Relaxed structures: SnSi5Ge6

One point defect at a time was put into SnSi5Ge6: Si vacancy (site 1 of 3); Si interstitial. The perfect cell has 24 atoms. Its lattice was held, and the atoms relaxed.

SnSi5Ge6 (Pmm2), relaxed in RPBE (VASP):
{"group": "Pmm2", "cell": {"a": 4.067, "b": 12.225, "c": 5.74}, "sites": [["Ge", "1a", 0, 0, 0.2559], ["Ge", "1d", 0.5, 0.5, 0.7103], ["Ge", "2g", 0, 0.3191, 0.2592], ["Ge", "2h", 0.5, 0.1638, 0.757], ["Si", "1c", 0.5, 0, 0.5024], ["Si", "2g", 0, 0.1609, 0.0016], ["Si", "2h", 0.5, 0.3256, 0.4986], ["Sn", "1b", 0, 0.5, 0.9985]]}

A neutral Si vacancy (site 1 of 3) in SnSi5Ge6 (Pmm2), 24-atom cell, relaxed in PBEsol (GPAW):
23
Lattice="-3.9922 0 -5.6272 3.9922 0 -5.6272 0 -11.9955 0" pbc="T T T"
Si 0 -1.742 -11.2
Ge 0 -8.853 -10.101
Ge 0 -3.847 -9.862
Ge 0 -11.648 -9.733
Si -1.911 -8.195 -8.534
Si 1.911 -8.195 -8.534
Si -1.994 -3.892 -8.441
Si 1.994 -3.892 -8.441
Si -2.031 -11.857 -8.334
Si 2.031 -11.857 -8.334
Ge -1.952 -6.067 -7.354
Ge 1.952 -6.067 -7.354
Ge -1.988 -1.902 -6.987
Ge 1.988 -1.902 -6.987
Ge -2.136 -9.922 -6.827
Ge 2.136 -9.922 -6.827
Si 0 -10.026 -5.632
Sn 0 -6.019 -5.623
Si 0 -1.874 -5.588
Ge 0 -3.822 -4.188
Ge 0 -11.927 -4.146
Ge 0 -8.172 -4.131
Sn 0 -6.272 -0.041

A neutral Si vacancy (site 1 of 3) in SnSi5Ge6 (Pmm2), 24-atom cell, relaxed in RPBE (VASP):
23
Lattice="-4.0674 0 -5.7403 4.0674 0 -5.7403 0 -12.2254 0" pbc="T T T"
Si 0 -1.818 -11.474
Ge 0 -8.835 -10.172
Ge 0 -3.893 -10.068
Ge 0 -11.944 -10.016
Si -1.973 -8.306 -8.651
Si 1.973 -8.306 -8.651
Si -2.027 -12.141 -8.551
Si 2.027 -12.141 -8.551
Si -2.02 -3.964 -8.625
Si 2.02 -3.964 -8.625
Ge -2.007 -6.143 -7.464
Ge 2.007 -6.143 -7.464
Ge -2.018 -1.959 -7.139
Ge 2.018 -1.959 -7.139
Ge -2.05 -10.174 -7.041
Ge 2.05 -10.174 -7.041
Si 0 -10.241 -5.683
Sn 0 -6.129 -5.729
Si 0 -1.931 -5.707
Ge 0 -3.892 -4.258
Ge 0 -12.196 -4.218
Ge 0 -8.326 -4.196
Sn 0 -6.32 -0.014

A neutral Si interstitial in SnSi5Ge6 (Pmm2), 24-atom cell, relaxed in PBEsol (GPAW):
25
Lattice="-3.9922 0 -5.6272 3.9922 0 -5.6272 0 -11.9955 0" pbc="T T T"
Si -0.006 -10.101 -11.234
Si -0.006 -1.861 -11.211
Sn -0.006 -6.179 -11.12
Ge -0.006 -11.961 -9.741
Ge -0.006 -8.323 -9.654
Ge -0.006 -3.842 -9.735
Si -1.992 -11.902 -8.379
Si 1.979 -11.902 -8.379
Si -2.015 -8.108 -8.361
Si 2.002 -8.108 -8.361
Si -2.012 -3.839 -8.368
Si 1.999 -3.839 -8.368
Ge -1.983 -6.002 -7.221
Ge 1.97 -6.002 -7.221
Ge -1.988 -10.004 -6.909
Ge 1.976 -10.004 -6.909
Ge -1.945 -1.824 -6.945
Ge 1.933 -1.824 -6.945
Si -0.006 -10.016 -5.549
Sn -0.006 -5.972 -5.54
Si -0.006 -1.805 -5.546
Ge -0.006 -3.755 -4.17
Ge -0.006 -11.91 -4.088
Ge -0.006 -8.138 -4.088
Si -0.006 -3.888 -1.303

A neutral Si interstitial in SnSi5Ge6 (Pmm2), 24-atom cell, relaxed in RPBE (VASP):
25
Lattice="-4.0674 0 -5.7403 4.0674 0 -5.7403 0 -12.2254 0" pbc="T T T"
Si -0.006 -10.272 -11.448
Si -0.006 -1.933 -11.427
Sn -0.006 -6.245 -11.344
Ge -0.006 -12.184 -9.951
Ge -0.006 -8.455 -9.856
Ge -0.006 -3.899 -9.877
Si -2.027 -12.131 -8.552
Si 2.014 -12.131 -8.552
Si -2.053 -8.275 -8.537
Si 2.04 -8.275 -8.537
Si -2.091 -3.919 -8.512
Si 2.078 -3.919 -8.512
Ge -2.031 -6.133 -7.364
Ge 2.018 -6.133 -7.364
Ge -2.026 -10.202 -7.054
Ge 2.013 -10.202 -7.054
Ge -1.982 -1.855 -7.082
Ge 1.969 -1.855 -7.082
Si -0.006 -10.219 -5.657
Sn -0.006 -6.103 -5.673
Si -0.006 -1.837 -5.668
Ge -0.006 -3.827 -4.279
Ge -0.006 -12.146 -4.175
Ge -0.006 -8.312 -4.171
Si -0.006 -3.924 -1.341
